Relaxed structures: TiIrCoAl

In TiIrCoAl, every Al atom was replaced by Cu, Ru or Pt. Each began in the structure of TiIrCoAl, and the atoms and the lattice relaxed within its symmetry.

TiIrCoAl (F-43m), spin-polarized, relaxed in PBEsol (VASP):
{"group": "F-43m", "cell": {"a": 5.951}, "sites": [["Al", "4b", 0, 0, 0.5], ["Co", "4c", 0.25, 0.25, 0.25], ["Ir", "4d", 0.25, 0.25, 0.75], ["Ti", "4a", 0, 0, 0]]}

TiIrCoAl (F-43m), spin-polarized, relaxed in optPBE-vdW (VASP):
{"group": "F-43m", "cell": {"a": 6.028}, "sites": [["Al", "4b", 0, 0, 0.5], ["Co", "4c", 0.25, 0.25, 0.25], ["Ir", "4d", 0.25, 0.25, 0.75], ["Ti", "4a", 0, 0, 0]]}

TiIrCoAl (F-43m), spin-polarized, relaxed in LDA (GPAW):
{"group": "F-43m", "cell": {"a": 5.901}, "sites": [["Al", "4b", 0, 0, 0.5], ["Co", "4c", 0.25, 0.25, 0.25], ["Ir", "4d", 0.25, 0.25, 0.75], ["Ti", "4a", 0, 0, 0]]}

TiIrCoCu (F-43m), spin-polarized, unstable to distortion according to a learned potential, relaxed in LDA (GPAW):
{"group": "F-43m", "cell": {"a": 5.825}, "sites": [["Co", "4c", 0.25, 0.25, 0.25], ["Cu", "4b", 0, 0, 0.5], ["Ir", "4d", 0.25, 0.25, 0.75], ["Ti", "4a", 0, 0, 0]]}

TiIrCoRu (F-43m), spin-polarized, unstable to distortion according to a learned potential, relaxed in PBEsol (VASP):
{"group": "F-43m", "cell": {"a": 6.016}, "sites": [["Co", "4c", 0.25, 0.25, 0.25], ["Ir", "4d", 0.25, 0.25, 0.75], ["Ru", "4b", 0, 0, 0.5], ["Ti", "4a", 0, 0, 0]]}

TiIrCoRu (F-43m), spin-polarized, unstable to distortion according to a learned potential, relaxed in LDA (GPAW) (doubtful):
{"group": "F-43m", "cell": {"a": 5.954}, "sites": [["Co", "4c", 0.25, 0.25, 0.25], ["Ir", "4d", 0.25, 0.25, 0.75], ["Ru", "4b", 0, 0, 0.5], ["Ti", "4a", 0, 0, 0]]}

TiIrCoPt (F-43m), spin-polarized, unstable to distortion according to a learned potential, relaxed in PBEsol (VASP):
{"group": "F-43m", "cell": {"a": 6.06}, "sites": [["Co", "4c", 0.25, 0.25, 0.25], ["Ir", "4d", 0.25, 0.25, 0.75], ["Pt", "4b", 0, 0, 0.5], ["Ti", "4a", 0, 0, 0]]}

TiIrCoPt (F-43m), spin-polarized, unstable to distortion according to a learned potential, relaxed in optPBE-vdW (VASP):
{"group": "F-43m", "cell": {"a": 6.162}, "sites": [["Co", "4c", 0.25, 0.25, 0.25], ["Ir", "4d", 0.25, 0.25, 0.75], ["Pt", "4b", 0, 0, 0.5], ["Ti", "4a", 0, 0, 0]]}

TiIrCoPt (F-43m), spin-polarized, unstable to distortion according to a learned potential, relaxed in LDA (GPAW):
{"group": "F-43m", "cell": {"a": 6.003}, "sites": [["Co", "4c", 0.25, 0.25, 0.25], ["Ir", "4d", 0.25, 0.25, 0.75], ["Pt", "4b", 0, 0, 0.5], ["Ti", "4a", 0, 0, 0]]}

TiIrCoCu (F-43m), held on the lattice of TiIrCoAl, spin-polarized, relaxed in r2SCAN (VASP):
{"group": "F-43m", "cell": {"a": 5.995}, "sites": [["Co", "4c", 0.25, 0.25, 0.25], ["Cu", "4b", 0, 0, 0.5], ["Ir", "4d", 0.25, 0.25, 0.75], ["Ti", "4a", 0, 0, 0]]}

TiIrCoCu (F-43m), held on the lattice of TiIrCoAl, spin-polarized, relaxed in PBEsol (VASP):
{"group": "F-43m", "cell": {"a": 5.951}, "sites": [["Co", "4c", 0.25, 0.25, 0.25], ["Cu", "4b", 0, 0, 0.5], ["Ir", "4d", 0.25, 0.25, 0.75], ["Ti", "4a", 0, 0, 0]]}

TiIrCoCu (F-43m), held on the lattice of TiIrCoAl, spin-polarized, relaxed in LDA (GPAW):
{"group": "F-43m", "cell": {"a": 5.901}, "sites": [["Co", "4c", 0.25, 0.25, 0.25], ["Cu", "4b", 0, 0, 0.5], ["Ir", "4d", 0.25, 0.25, 0.75], ["Ti", "4a", 0, 0, 0]]}
